Crystal record: Sc5PBi4 (Immm)

This crystal was modelled from Sc5SbBi4 (Immm) by replacing Sb by P.

We optimised the atoms and lattice with plane-wave r2SCAN in VASP, keeping the symmetry. For comparison we relaxed it with PBEsol (VASP) and the machine-learned potential PET-OMat-S.

Computing times, on virtual CPUs of a shared Intel Xeon server
Method | k-points | One run
r2SCAN (VASP) | 8×8×8 | 5.5 min on 16 CPUs
PBEsol (VASP) | 8×8×8 | 4 min on 8 CPUs
PET-OMat-S | n/a | under 1 s on 1 CPU
One run is the wall time to compute the 10-atom cell from scratch, at fixed geometry with those k-points, plus any analysis of its bands, orbitals and charges, which differs between methods.

The formation energy's elemental references include orthorhombic P. The density of states is a broadened average over interpolated bands, and can be 20% or more from the value at the Fermi level itself.

{"space_group": "Immm (No. 71)", "abc_angstrom": [4.099, 5.913, 20.993], "angles": [90, 90, 90], "sites": [["Sc", "2a", 0, 0, 0], ["Sc", "4i", 0, 0, 0.2032], ["Sc", "4i", 0, 0, 0.4149], ["P", "2d", 0, 0.5, 0], ["Bi", "4j", 0.5, 0, 0.1004], ["Bi", "4j", 0, 0.5, 0.1934]]}

Method | Formation energy (eV/atom) | Volume per atom (Å³) | Bulk modulus (GPa) | Density of states at E_F (states/eV per atom)
r2SCAN | −0.970 | 25.44 | n/a | 0.18
PBEsol | −0.844 | 24.50 | n/a | 0.25
PET-OMat-S | −0.770 | 25.62 | 63 | n/a

It has no band gap in r2SCAN, and the states at the Fermi level are mainly Sc d and Bi p.

At 0 K, PET-OMat-S finds no imaginary vibration in a supercell of 80 atoms.